Computed properties of TiV2NbO8 (C222)

The starting structure is that of TiO2 (I4_1/amd), with 1/2 of the Ti replaced by V and 1/4 of the Ti replaced by Nb in one ordered arrangement.

Method
We optimised the atoms and lattice with plane-wave r2SCAN in VASP, keeping the symmetry. For comparison we relaxed it with PBEsol (VASP).

Computing times, on virtual CPUs of a shared AMD EPYC server
Method | k-points | One run
r2SCAN (VASP) | 7×7×6 | not given
r2SCAN (GPAW) | 7×7×6 | 37 min on 8 CPUs
PBEsol (VASP) | 7×7×6 | not given
HSE06 (VASP) | 4×4×4 | not given
HSEsol (VASP) | 4×4×4 | not given
One run is the wall time to compute the 12-atom cell from scratch, at fixed geometry with those k-points, plus any analysis of its bands, orbitals and charges, which differs between methods.

A machine-learned potential finds that this structure, once disturbed, distorts and gains at least 9 meV per atom. r2SCAN tends to overstate a metal's moments. The density of states is a broadened average over interpolated bands, and can be 20% or more from the value at the Fermi level itself. Bulk TiV2NbO8 was computed with parallel spins. At its relaxed geometry under PBEsol, one antiparallel start ends about 110 meV per magnetic atom higher, and no other order was tried.

Structure
The crystal is orthorhombic (C222). Its primitive cell in fractional coordinates:
a, b, c = 5.54, 5.54, 5.381 Å; α, β, γ = 90°, 90°, 122.06°
O 0.708 0.292 0.5
O 0.2068 0.2912 0.7523
O 0.292 0.708 0.5
O 0.7932 0.7088 0.7523
O 0.2065 0.7935 0
O 0.7088 0.7932 0.2477
O 0.7935 0.2065 0
O 0.2912 0.2068 0.2477
Ti 0 0 0
V 0 0.5 0.7579
V 0.5 0 0.2421
Nb 0.5 0.5 0.5

Stability
At 0 K, the machine-learned potential SevenNet-l3i5 finds it unstable, with imaginary vibration at the zone centre (down to 679i cm⁻¹).

Properties
Property | Method and value
Formation energy (eV/atom) | r2SCAN gives −2.896, PBEsol gives −2.678
Spin moment per atom (μB) | r2SCAN gives 0.25, PBEsol gives 0.24
Volume per atom (Å³) | r2SCAN gives 11.66, PBEsol gives 11.44
Density of states within 0.4 eV of E_F (states/eV per atom) | r2SCAN gives 0.43, PBEsol gives 0.52

It has no band gap in r2SCAN, and the states at the Fermi level are mainly V d. PBEsol+DMFT in the program w2dynamics has no result, as its self-consistent loop didn't settle.